Relaxed structures: TaWMoP3

In TaWMoP3, one Ta atom in 6 (site 1 of 2) was replaced by Zr or Nb. All runs used one cell of 36 atoms, in which the atoms and the lattice relaxed.

TaWMoP3 (P-6m2), relaxed in r2SCAN:
{"group": "P-6m2", "cell": {"a": 3.256, "c": 19.42}, "sites": [["Mo", "2g", 0, 0, 0.3314], ["P", "2i", "2/3", "1/3", 0.0864], ["P", "2i", "2/3", "1/3", 0.2499], ["P", "2i", "2/3", "1/3", 0.4136], ["Ta", "1a", 0, 0, 0], ["Ta", "1b", 0, 0, 0.5], ["W", "2g", 0, 0, 0.1686]]}

TaWMoP3 (P-6m2), relaxed in r2SCAN+SOC:
{"group": "P-6m2", "cell": {"a": 3.257, "c": 19.407}, "sites": [["Mo", "2g", 0, 0, 0.3314], ["P", "2i", "2/3", "1/3", 0.0864], ["P", "2i", "2/3", "1/3", 0.2499], ["P", "2i", "2/3", "1/3", 0.4136], ["Ta", "1a", 0, 0, 0], ["Ta", "1b", 0, 0, 0.5], ["W", "2g", 0, 0, 0.1685]]}

TaWMoP3 (P-6m2), relaxed in HSE06:
{"group": "P-6m2", "cell": {"a": 3.232, "c": 19.402}, "sites": [["Mo", "2g", 0, 0, 0.3315], ["P", "2i", "2/3", "1/3", 0.0868], ["P", "2i", "2/3", "1/3", 0.2504], ["P", "2i", "2/3", "1/3", 0.4132], ["Ta", "1a", 0, 0, 0], ["Ta", "1b", 0, 0, 0.5], ["W", "2g", 0, 0, 0.1689]]}

TaWMoP3 (P-6m2), relaxed in HISS:
{"group": "P-6m2", "cell": {"a": 3.219, "c": 19.334}, "sites": [["Mo", "2g", 0, 0, 0.3315], ["P", "2i", "2/3", "1/3", 0.0869], ["P", "2i", "2/3", "1/3", 0.2504], ["P", "2i", "2/3", "1/3", 0.413], ["Ta", "1a", 0, 0, 0], ["Ta", "1b", 0, 0, 0.5], ["W", "2g", 0, 0, 0.1689]]}

Zr substituting for Ta (site 1 of 2) in TaWMoP3 (P-6m2), 1 in 6, relaxed in r2SCAN:
{"group": "P-62m", "cell": {"a": 5.653, "c": 19.498}, "sites": [["Mo", "2e", 0, 0, 0.3322], ["Mo", "4h", "1/3", "2/3", 0.3323], ["P", "6i", 0, 0.3332, 0.2512], ["P", "6i", 0, 0.3333, 0.414], ["P", "6i", 0, 0.3386, 0.0891], ["Ta", "1b", 0, 0, 0.5], ["Ta", "2c", "1/3", "2/3", 0], ["Ta", "2d", "1/3", "2/3", 0.5], ["W", "2e", 0, 0, 0.1698], ["W", "4h", "1/3", "2/3", 0.1707], ["Zr", "1a", 0, 0, 0]]}

Zr substituting for Ta (site 1 of 2) in TaWMoP3 (P-6m2), 1 in 6, relaxed in PBEsol:
{"group": "P-62m", "cell": {"a": 5.601, "c": 19.482}, "sites": [["Mo", "2e", 0, 0, 0.3324], ["Mo", "4h", "1/3", "2/3", 0.3324], ["P", "6i", 0, 0.3331, 0.2516], ["P", "6i", 0, 0.3333, 0.414], ["P", "6i", 0, 0.3382, 0.0888], ["Ta", "1b", 0, 0, 0.5], ["Ta", "2c", "1/3", "2/3", 0], ["Ta", "2d", "1/3", "2/3", 0.5], ["W", "2e", 0, 0, 0.1699], ["W", "4h", "1/3", "2/3", 0.1707], ["Zr", "1a", 0, 0, 0]]}

Zr substituting for Ta (site 1 of 2) in TaWMoP3 (P-6m2), 1 in 6, relaxed in r2SCAN+SOC:
{"group": "P-62m", "cell": {"a": 5.655, "c": 19.484}, "sites": [["Mo", "2e", 0, 0, 0.3323], ["Mo", "4h", "1/3", "2/3", 0.3323], ["P", "6i", 0, 0.6615, 0.089], ["P", "6i", 0, 0.6667, 0.4141], ["P", "6i", 0, 0.6668, 0.2512], ["Ta", "1b", 0, 0, 0.5], ["Ta", "2c", "1/3", "2/3", 0], ["Ta", "2d", "1/3", "2/3", 0.5], ["W", "2e", 0, 0, 0.1698], ["W", "4h", "1/3", "2/3", 0.1706], ["Zr", "1a", 0, 0, 0]]}

Zr substituting for Ta (site 1 of 2) in TaWMoP3 (P-6m2), 1 in 6, relaxed in HSE06:
{"group": "P-62m", "cell": {"a": 5.611, "c": 19.474}, "sites": [["Mo", "2e", 0, 0, 0.3323], ["Mo", "4h", "1/3", "2/3", 0.3324], ["P", "6i", 0, 0.6618, 0.0893], ["P", "6i", 0, 0.6667, 0.2516], ["P", "6i", 0, 0.6668, 0.4136], ["Ta", "1b", 0, 0, 0.5], ["Ta", "2c", "1/3", "2/3", 0], ["Ta", "2d", "1/3", "2/3", 0.5], ["W", "2e", 0, 0, 0.17], ["W", "4h", "1/3", "2/3", 0.1709], ["Zr", "1a", 0, 0, 0]]}

Nb substituting for Ta (site 1 of 2) in TaWMoP3 (P-6m2), 1 in 6, relaxed in r2SCAN:
{"group": "P-62m", "cell": {"a": 5.641, "c": 19.426}, "sites": [["Mo", "2e", 0, 0, 0.3315], ["Mo", "4h", "1/3", "2/3", 0.3314], ["Nb", "1a", 0, 0, 0], ["P", "6i", 0, 0.6663, 0.0866], ["P", "6i", 0, 0.6667, 0.4136], ["P", "6i", 0, 0.6668, 0.25], ["Ta", "1b", 0, 0, 0.5], ["Ta", "2c", "1/3", "2/3", 0], ["Ta", "2d", "1/3", "2/3", 0.5], ["W", "2e", 0, 0, 0.1687], ["W", "4h", "1/3", "2/3", 0.1687]]}

Nb substituting for Ta (site 1 of 2) in TaWMoP3 (P-6m2), 1 in 6, relaxed in PBEsol:
{"group": "P-62m", "cell": {"a": 5.59, "c": 19.409}, "sites": [["Mo", "2e", 0, 0, 0.3316], ["Mo", "4h", "1/3", "2/3", 0.3316], ["Nb", "1a", 0, 0, 0], ["P", "6i", 0, 0.6666, 0.0864], ["P", "6i", 0, 0.6667, 0.4136], ["P", "6i", 0, 0.6668, 0.2503], ["Ta", "1b", 0, 0, 0.5], ["Ta", "2c", "1/3", "2/3", 0], ["Ta", "2d", "1/3", "2/3", 0.5], ["W", "2e", 0, 0, 0.1687], ["W", "4h", "1/3", "2/3", 0.1688]]}

Nb substituting for Ta (site 1 of 2) in TaWMoP3 (P-6m2), 1 in 6, relaxed in r2SCAN+SOC:
{"group": "P-62m", "cell": {"a": 5.642, "c": 19.413}, "sites": [["Mo", "2e", 0, 0, 0.3315], ["Mo", "4h", "1/3", "2/3", 0.3314], ["Nb", "1a", 0, 0, 0], ["P", "6i", 0, 0.3332, 0.25], ["P", "6i", 0, 0.3333, 0.4137], ["P", "6i", 0, 0.3337, 0.0866], ["Ta", "1b", 0, 0, 0.5], ["Ta", "2c", "1/3", "2/3", 0], ["Ta", "2d", "1/3", "2/3", 0.5], ["W", "2e", 0, 0, 0.1686], ["W", "4h", "1/3", "2/3", 0.1687]]}

Nb substituting for Ta (site 1 of 2) in TaWMoP3 (P-6m2), 1 in 6, relaxed in HSE06:
{"group": "P-62m", "cell": {"a": 5.597, "c": 19.405}, "sites": [["Mo", "2e", 0, 0, 0.3315], ["Mo", "4h", "1/3", "2/3", 0.3315], ["Nb", "1a", 0, 0, 0], ["P", "6i", 0, 0.6667, 0.4132], ["P", "6i", 0, 0.6668, 0.2504], ["P", "6i", 0, 0.6668, 0.0868], ["Ta", "1b", 0, 0, 0.5], ["Ta", "2c", "1/3", "2/3", 0], ["Ta", "2d", "1/3", "2/3", 0.5], ["W", "2e", 0, 0, 0.1689], ["W", "4h", "1/3", "2/3", 0.1689]]}

Nb substituting for Ta (site 1 of 2) in TaWMoP3 (P-6m2), 1 in 6, relaxed in HISS:
{"group": "P-62m", "cell": {"a": 5.576, "c": 19.336}, "sites": [["Mo", "2e", 0, 0, 0.3315], ["Mo", "4h", "1/3", "2/3", 0.3315], ["Nb", "1a", 0, 0, 0], ["P", "6i", 0, 0.6667, 0.413], ["P", "6i", 0, 0.6668, 0.0869], ["P", "6i", 0, 0.6668, 0.2504], ["Ta", "1b", 0, 0, 0.5], ["Ta", "2c", "1/3", "2/3", 0], ["Ta", "2d", "1/3", "2/3", 0.5], ["W", "2e", 0, 0, 0.169], ["W", "4h", "1/3", "2/3", 0.1689]]}
